Relaxed structures: HfZr3O8

Biaxial strain was applied to HfZr3O8 in the (110) plane. Positive strain is tensile. Indices refer to the conventional cell of the ordered crystal (P-42m). On the tetragonal axes of the simpler crystal in which Zr and Hf aren't told apart, (110) is of the type {100}. The atoms and the rest of the lattice relaxed, so that the only stress is the imposed one.

HfZr3O8 (P-42m), relaxed in PBEsol (VASP):
{"group": "P-42m", "cell": {"a": 5.061, "c": 5.165}, "sites": [["Hf", "1a", 0, 0, 0], ["O", "4n", 0.2468, 0.2468, 0.7985], ["O", "4n", 0.2526, 0.2526, 0.2965], ["Zr", "1d", 0.5, 0.5, 0], ["Zr", "2f", 0, 0.5, 0.5]]}

HfZr3O8 (P-42m), relaxed in r2SCAN+D3(BJ) (our DFT code):
{"group": "P-42m", "cell": {"a": 5.072, "c": 5.196}, "sites": [["Hf", "1a", 0, 0, 0], ["O", "4n", 0.248, 0.248, 0.8019], ["O", "4n", 0.2515, 0.2515, 0.3005], ["Zr", "1d", 0.5, 0.5, 0], ["Zr", "2f", 0, 0.5, 0.5]]}

HfZr3O8 (P-42m), -1% biaxial strain in the (110) plane, relaxed in PBEsol (VASP):
{"group": "Cmm2", "cell": {"a": 7.085, "b": 7.216, "c": 5.113}, "sites": [["Hf", "2a", 0, 0, 0.9969], ["O", "4d", 0.2454, 0, 0.2064], ["O", "4d", 0.247, 0.5, 0.7063], ["O", "4e", 0, 0.2466, 0.7958], ["O", "4e", 0, 0.2549, 0.2918], ["Zr", "2b", 0, 0.5, 0.0004], ["Zr", "4c", 0.25, 0.25, 0.501]]}

HfZr3O8 (P-42m), -2% biaxial strain in the (110) plane, relaxed in PBEsol (VASP) (doubtful):
{"group": "Cmm2", "cell": {"a": 7.013, "b": 7.288, "c": 5.061}, "sites": [["Hf", "2a", 0, 0, 0.9919], ["O", "4d", 0.2385, 0, 0.2154], ["O", "4d", 0.2394, 0.5, 0.7115], ["O", "4e", 0, 0.2419, 0.7896], ["O", "4e", 0, 0.2651, 0.2848], ["Zr", "2b", 0, 0.5, 0.0026], ["Zr", "4c", 0.25, 0.25, 0.5015]]}

HfZr3O8 (P-42m), -3% biaxial strain in the (110) plane, relaxed in PBEsol (VASP):
{"group": "Cmm2", "cell": {"a": 6.942, "b": 7.417, "c": 5.01}, "sites": [["Hf", "2a", 0, 0, 0.9849], ["O", "4d", 0.2206, 0, 0.2477], ["O", "4d", 0.2241, 0.5, 0.7346], ["O", "4e", 0, 0.2261, 0.7603], ["O", "4e", 0, 0.2796, 0.2607], ["Zr", "2b", 0, 0.5, 0.0088], ["Zr", "4c", 0.25, 0.25, 0.4999]]}

HfZr3O8 (P-42m), -3% biaxial strain in the (110) plane, relaxed in r2SCAN+D3(BJ) (our DFT code):
{"group": "Cmm2", "cell": {"a": 6.958, "b": 7.432, "c": 5.04}, "sites": [["Hf", "2a", 0, 0, 0.9847], ["O", "4d", 0.2194, 0, 0.2477], ["O", "4d", 0.2223, 0.5, 0.7343], ["O", "4e", 0, 0.2251, 0.7594], ["O", "4e", 0, 0.2814, 0.262], ["Zr", "2b", 0, 0.5, 0.0088], ["Zr", "4c", 0.25, 0.25, 0.4998]]}

HfZr3O8 (P-42m), -3% biaxial strain in the (110) plane, other dimensions held, relaxed in PBEsol (VASP) (doubtful):
{"group": "Cmm2", "cell": {"a": 6.942, "b": 7.156, "c": 5.01}, "sites": [["Hf", "2a", 0, 0, 0.996], ["O", "4d", 0.2421, 0, 0.2217], ["O", "4d", 0.2427, 0.5, 0.7182], ["O", "4e", 0, 0.2436, 0.7833], ["O", "4e", 0, 0.2588, 0.2773], ["Zr", "2b", 0, 0.5, 0.0011], ["Zr", "4c", 0.25, 0.25, 0.501]]}
